Relaxed structures: In2Ga2PAs3

The Ga and In atoms of In2Ga2PAs3 were arranged in different patterns on the sites that they share. All patterns used one cell of 16 atoms with 8 of these sites, and the atoms and the lattice relaxed.

In2Ga2PAs3 (Cmm2), relaxed in HSE06 (VASP):
{"group": "Cmm2", "cell": {"a": 8.225, "b": 8.249, "c": 5.87}, "sites": [["As", "2a", 0, 0, 0.5192], ["As", "4c", 0.25, 0.25, 0.9803], ["Ga", "4d", 0.2452, 0.5, 0.7461], ["In", "4e", 0, 0.2537, 0.2544], ["P", "2b", 0, 0.5, 0.5191]]}

In2Ga2PAs3 (Cmm2), relaxed in PBEsol (VASP):
{"group": "Cmm2", "cell": {"a": 8.195, "b": 8.222, "c": 5.851}, "sites": [["As", "2a", 0, 0, 0.52], ["As", "4c", 0.25, 0.25, 0.9796], ["Ga", "4d", 0.2449, 0.5, 0.7459], ["In", "4e", 0, 0.2539, 0.2547], ["P", "2b", 0, 0.5, 0.5198]]}

In2Ga2PAs3 (Cmm2), P1 order with 67% unlike pairs, relaxed in HSE06 (VASP):
{"group": "Cmm2", "cell": {"a": 8.222, "b": 8.247, "c": 5.871}, "sites": [["As", "2a", 0, 0, 0.5193], ["As", "4c", 0.25, 0.25, 0.9803], ["Ga", "4d", 0.2452, 0.5, 0.7461], ["In", "4e", 0, 0.2537, 0.2544], ["P", "2b", 0, 0.5, 0.5191]]}

In2Ga2PAs3 (Cmm2), P1 order with 67% unlike pairs, relaxed in PBEsol (VASP):
{"group": "Cmm2", "cell": {"a": 8.195, "b": 8.222, "c": 5.851}, "sites": [["As", "2b", 0, 0.5, 0.4799], ["As", "4c", 0.25, 0.25, 0.0204], ["Ga", "4d", 0.2449, 0, 0.2541], ["In", "4e", 0, 0.2461, 0.7453], ["P", "2a", 0, 0, 0.4803]]}

In2Ga2PAs3 (Cmm2), P1 order with 67% unlike pairs, relaxed in r2SCAN (VASP):
{"group": "Cmm2", "cell": {"a": 8.214, "b": 8.239, "c": 5.869}, "sites": [["As", "2a", 0, 0, 0.4801], ["As", "4c", 0.25, 0.25, 0.0205], ["Ga", "4d", 0.2453, 0.5, 0.2539], ["In", "4e", 0, 0.2538, 0.7455], ["P", "2b", 0, 0.5, 0.4799]]}

In2Ga2PAs3 (Cc), P1 order with 58% unlike pairs, relaxed in HSE06 (VASP):
{"group": "Cc", "cell": {"a": 14.282, "b": 8.274, "c": 8.26, "beta": 125.22}, "sites": [["As", "4a", 0.2457, 0.0093, 0.2455], ["As", "4a", 0.2551, 0.4897, 0.255], ["As", "4a", 0.5, 0.2595, 0.7402], ["Ga", "4a", 0.1226, 0.004, 0.8731], ["Ga", "4a", 0.3776, 0.2505, 0.3732], ["In", "4a", 0.1223, 0.4956, 0.8727], ["In", "4a", 0.3768, 0.2494, 0.8808], ["P", "4a", 0.5, 0.2601, 0.2594]]}

In2Ga2PAs3 (Cc), P1 order with 58% unlike pairs, relaxed in PBEsol (VASP):
{"group": "Cc", "cell": {"a": 14.234, "b": 8.248, "c": 8.24, "beta": 125.22}, "sites": [["As", "4a", 0.2455, 0.0097, 0.2453], ["As", "4a", 0.2552, 0.489, 0.2551], ["As", "4a", 0.4998, 0.2601, 0.7398], ["Ga", "4a", 0.1228, 0.0042, 0.8733], ["Ga", "4a", 0.378, 0.25, 0.3732], ["In", "4a", 0.1219, 0.4956, 0.8724], ["In", "4a", 0.3767, 0.2493, 0.8812], ["P", "4a", 0.0001, 0.2393, 0.7596]]}

In2Ga2PAs3 (Cc), P1 order with 58% unlike pairs, relaxed in r2SCAN (VASP):
{"group": "Cc", "cell": {"a": 14.272, "b": 8.268, "c": 8.256, "beta": 125.22}, "sites": [["As", "4a", 0.2455, 0.0095, 0.2452], ["As", "4a", 0.2552, 0.4891, 0.2552], ["As", "4a", 0.4999, 0.2599, 0.7398], ["Ga", "4a", 0.1227, 0.0039, 0.8729], ["Ga", "4a", 0.3776, 0.2505, 0.3733], ["In", "4a", 0.1221, 0.4956, 0.8726], ["In", "4a", 0.3768, 0.2495, 0.8811], ["P", "4a", 0, 0.2393, 0.7599]]}

In2Ga2PAs3 (F-43m), relaxed in HSE06 (VASP):
{"group": "F-43m", "cell": {"a": 11.695}, "sites": [["As", "24f", 0, 0, 0.2407], ["Ga", "16e", 0.1267, 0.1267, 0.8733], ["In", "16e", 0.1265, 0.1265, 0.3735], ["P", "4c", 0.25, 0.25, 0.25], ["P", "4d", 0.25, 0.25, 0.75]]}

In2Ga2PAs3 (F-43m), relaxed in PBEsol (VASP):
{"group": "F-43m", "cell": {"a": 11.658}, "sites": [["As", "24f", 0, 0, 0.2402], ["Ga", "16e", 0.127, 0.127, 0.127], ["In", "16e", 0.1264, 0.1264, 0.6264], ["P", "4c", 0.25, 0.25, 0.25], ["P", "4d", 0.25, 0.25, 0.75]]}
